Relaxed structures: CoSi2

Biaxial strain was applied to CoSi2 in the (111) plane. Positive strain is tensile. The atoms and the rest of the lattice relaxed, so that the only stress is the imposed one.

CoSi2 (Fm-3m), -0.75% biaxial strain in the (111) plane, relaxed in PBEsol (VASP):
{"group": "R-3m", "cell": {"a": 3.728, "c": 9.256}, "sites": [["Co", "3a", 0, 0, 0], ["Si", "6c", 0, 0, 0.2488]]}

CoSi2 (Fm-3m), -1.5% biaxial strain in the (111) plane, relaxed in PBEsol (VASP):
{"group": "R-3m", "cell": {"a": 3.7, "c": 9.315}, "sites": [["Co", "3a", 0, 0, 0], ["Si", "6c", 0, 0, 0.2475]]}

CoSi2 (Fm-3m), -2.25% biaxial strain in the (111) plane, relaxed in PBEsol (VASP):
{"group": "R-3m", "cell": {"a": 3.672, "c": 9.383}, "sites": [["Co", "3a", 0, 0, 0], ["Si", "6c", 0, 0, 0.2461]]}

CoSi2 (Fm-3m), -2.25% biaxial strain in the (111) plane, other dimensions held, relaxed in PBEsol (VASP):
{"group": "R-3m", "cell": {"a": 3.672, "c": 9.202}, "sites": [["Co", "3a", 0, 0, 0], ["Si", "6c", 0, 0, 0.2479]]}
